Relaxed structures: Co4PtAl5

In Co4PtAl5, every Co atom was replaced by Ni, Cu or Ru. Each began in the structure of Co4PtAl5, and the atoms and the lattice relaxed within its symmetry.

Co4PtAl5 (P4/mmm), relaxed in r2SCAN-L (VASP):
{"group": "P4/mmm", "cell": {"a": 2.808, "c": 15.174}, "sites": [["Al", "1d", 0.5, 0.5, 0.5], ["Al", "2h", 0.5, 0.5, 0.1203], ["Al", "2h", 0.5, 0.5, 0.3112], ["Co", "2g", 0, 0, 0.2162], ["Co", "2g", 0, 0, 0.4061], ["Pt", "1a", 0, 0, 0]]}

Ni4PtAl5 (P4/mmm), relaxed in r2SCAN-L (VASP):
{"group": "P4/mmm", "cell": {"a": 2.904, "c": 14.658}, "sites": [["Al", "1d", 0.5, 0.5, 0.5], ["Al", "2h", 0.5, 0.5, 0.1153], ["Al", "2h", 0.5, 0.5, 0.3073], ["Ni", "2g", 0, 0, 0.2109], ["Ni", "2g", 0, 0, 0.4044], ["Pt", "1a", 0, 0, 0]]}

Ni4PtAl5 (P4/mmm), relaxed in HSE06 (our DFT code):
{"group": "P4/mmm", "cell": {"a": 2.905, "c": 14.561}, "sites": [["Al", "1d", 0.5, 0.5, 0.5], ["Al", "2h", 0.5, 0.5, 0.1143], ["Al", "2h", 0.5, 0.5, 0.3068], ["Ni", "2g", 0, 0, 0.2098], ["Ni", "2g", 0, 0, 0.404], ["Pt", "1a", 0, 0, 0]]}

Cu4PtAl5 (P4/mmm), unstable to distortion according to a learned potential, relaxed in PBEsol (our DFT code):
{"group": "P4/mmm", "cell": {"a": 3.051, "c": 14.224}, "sites": [["Al", "1d", 0.5, 0.5, 0.5], ["Al", "2h", 0.5, 0.5, 0.1053], ["Al", "2h", 0.5, 0.5, 0.3025], ["Cu", "2g", 0, 0, 0.207], ["Cu", "2g", 0, 0, 0.4018], ["Pt", "1a", 0, 0, 0]]}

Cu4PtAl5 (P4/mmm), unstable to distortion according to a learned potential, relaxed in r2SCAN-L (VASP):
{"group": "P4/mmm", "cell": {"a": 3.066, "c": 14.215}, "sites": [["Al", "1d", 0.5, 0.5, 0.5], ["Al", "2h", 0.5, 0.5, 0.1056], ["Al", "2h", 0.5, 0.5, 0.3025], ["Cu", "2g", 0, 0, 0.207], ["Cu", "2g", 0, 0, 0.4016], ["Pt", "1a", 0, 0, 0]]}

Cu4PtAl5 (P4/mmm), unstable to distortion according to a learned potential, relaxed in HSE06 (our DFT code):
{"group": "P4/mmm", "cell": {"a": 3.091, "c": 14.226}, "sites": [["Al", "1d", 0.5, 0.5, 0.5], ["Al", "2h", 0.5, 0.5, 0.1027], ["Al", "2h", 0.5, 0.5, 0.3016], ["Cu", "2g", 0, 0, 0.2055], ["Cu", "2g", 0, 0, 0.4018], ["Pt", "1a", 0, 0, 0]]}

Ru4PtAl5 (P4/mmm), relaxed in HSE06 (our DFT code):
{"group": "P4/mmm", "cell": {"a": 2.994, "c": 14.865}, "sites": [["Al", "1d", 0.5, 0.5, 0.5], ["Al", "2h", 0.5, 0.5, 0.1105], ["Al", "2h", 0.5, 0.5, 0.3019], ["Pt", "1a", 0, 0, 0], ["Ru", "2g", 0, 0, 0.1998], ["Ru", "2g", 0, 0, 0.3998]]}

Ru4PtAl5 (P4/mmm), held on the lattice of Co4PtAl5, relaxed in r2SCAN (our DFT code):
{"group": "P4/mmm", "cell": {"a": 2.805, "c": 15.118}, "sites": [["Al", "1d", 0.5, 0.5, 0.5], ["Al", "2h", 0.5, 0.5, 0.1087], ["Al", "2h", 0.5, 0.5, 0.302], ["Pt", "1a", 0, 0, 0], ["Ru", "2g", 0, 0, 0.2015], ["Ru", "2g", 0, 0, 0.4007]]}

Ru4PtAl5 (P4/mmm), held on the lattice of Co4PtAl5, relaxed in PBEsol (our DFT code):
{"group": "P4/mmm", "cell": {"a": 2.801, "c": 15.121}, "sites": [["Al", "1d", 0.5, 0.5, 0.5], ["Al", "2h", 0.5, 0.5, 0.1085], ["Al", "2h", 0.5, 0.5, 0.302], ["Pt", "1a", 0, 0, 0], ["Ru", "2g", 0, 0, 0.2017], ["Ru", "2g", 0, 0, 0.4008]]}

Ru4PtAl5 (P4/mmm), held on the lattice of Co4PtAl5, relaxed in r2SCAN-L (VASP):
{"group": "P4/mmm", "cell": {"a": 2.808, "c": 15.172}, "sites": [["Al", "1d", 0.5, 0.5, 0.5], ["Al", "2h", 0.5, 0.5, 0.1086], ["Al", "2h", 0.5, 0.5, 0.302], ["Pt", "1a", 0, 0, 0], ["Ru", "2g", 0, 0, 0.2016], ["Ru", "2g", 0, 0, 0.4007]]}

Ru4PtAl5 (P4/mmm), held on the lattice of Co4PtAl5, relaxed in HSE06 (our DFT code):
{"group": "P4/mmm", "cell": {"a": 2.793, "c": 15.086}, "sites": [["Al", "1d", 0.5, 0.5, 0.5], ["Al", "2h", 0.5, 0.5, 0.1103], ["Al", "2h", 0.5, 0.5, 0.3017], ["Pt", "1a", 0, 0, 0], ["Ru", "2g", 0, 0, 0.2013], ["Ru", "2g", 0, 0, 0.4004]]}
